Relaxed structures: W3MoO12

In W3MoO12, every Mo atom was replaced by Cr or Se. Each began in the structure of W3MoO12, and the atoms and the lattice relaxed within its symmetry.

W3CrO12 (P4), held on the lattice of W3MoO12, relaxed in PBEsol (VASP) (doubtful):
{"group": "P4", "cell": {"a": 5.241, "c": 7.882}, "sites": [["Cr", "1a", 0, 0, 0.7129], ["O", "1a", 0, 0, 0.5098], ["O", "1a", 0, 0, 0.9928], ["O", "1b", 0.5, 0.5, 0.0041], ["O", "1b", 0.5, 0.5, 0.5059], ["O", "4d", 0.2055, 0.7071, 0.2526], ["O", "4d", 0.2409, 0.2448, 0.7483], ["W", "1a", 0, 0, 0.2118], ["W", "1b", 0.5, 0.5, 0.2812], ["W", "1b", 0.5, 0.5, 0.7778]]}
